Computed properties of Pb3S2Se (P63/mmc)

This crystal was built from Cd3S2Se (P63mc; itself made from CdS by substitution) by replacing Cd by Pb.

Method
r2SCAN: meta-GGA DFT (VASP), gave the structure
DD-r2SCANH: dielectric-dependent hybrid DFT (VASP), at the r2SCAN geometry
PBEsol: plane-wave DFT (Quantum ESPRESSO), relaxed for itself

Computing times, on virtual CPUs of a shared Intel Xeon server
Method | k-points | One run
r2SCAN (VASP) | 7×7×1 | not given
r2SCAN (GPAW) | 7×7×1 | 4.2 min on 8 CPUs
PBEsol (Quantum ESPRESSO) | 7×7×1 | not given
HSE06 (VASP) | 8×8×1 | not given
DD-r2SCANH (VASP) | 4×4×1 | not given
One run is the wall time to compute the 12-atom cell from scratch, at fixed geometry with those k-points, plus any analysis of its bands, orbitals and charges, which differs between methods. HSE06 (VASP) takes its exact exchange from every second k-point along each axis. One run of DD-r2SCANH (VASP) leaves out the run for its permittivity.

The cell's proportions changed by 39% as it relaxed. The DD-r2SCANH k-mesh misses a band edge, which was reached by a step of 0.68 eV along the r2SCAN bands. Spin-orbit coupling is left out of the properties listed below, though the crystal holds Pb. The formation energy's elemental references include the S8 molecule. DD-r2SCANH is a dielectric-dependent global hybrid on r2SCAN, whose share of exact exchange is 1/ε∞. By the cell's electronic permittivity in PBEsol, 1/ε∞ is 9.5%.

Structure
The crystal is hexagonal (P63/mmc). Its primitive cell in extended XYZ format, in Å:
12
Lattice="5.0837 0 0 -2.5419 4.4026 0 0 0 17.9718" pbc="T T T"
S 0 2.935 2.627
S 2.542 1.468 11.612
S 0 2.935 8.618
S 2.542 1.468 17.604
Se 2.542 1.468 5.622
Se 0 2.935 14.608
Pb 2.542 1.468 2.565
Pb 0 2.935 17.665
Pb 2.542 1.468 8.68
Pb 0 2.935 5.622
Pb 2.542 1.468 14.608
Pb 0 2.935 11.551

Stability
At 0 K, the machine-learned potential PET-OMat-S finds almost no stiffness against one strain.

Properties
Band gap (eV): r2SCAN gives 1.61, DD-r2SCANH gives 2.02, PBEsol gives 1.18
Formation energy (eV/atom): r2SCAN gives −0.569, PBEsol gives −0.449
Volume per atom (Å³): r2SCAN gives 33.52, PBEsol gives 32.37
Harmonic-mean electron mass (m_e): PBEsol gives 0.247

In r2SCAN the gap is direct; the valence edge is mainly Se p, Pb s and S p; the conduction edge is mainly Pb p.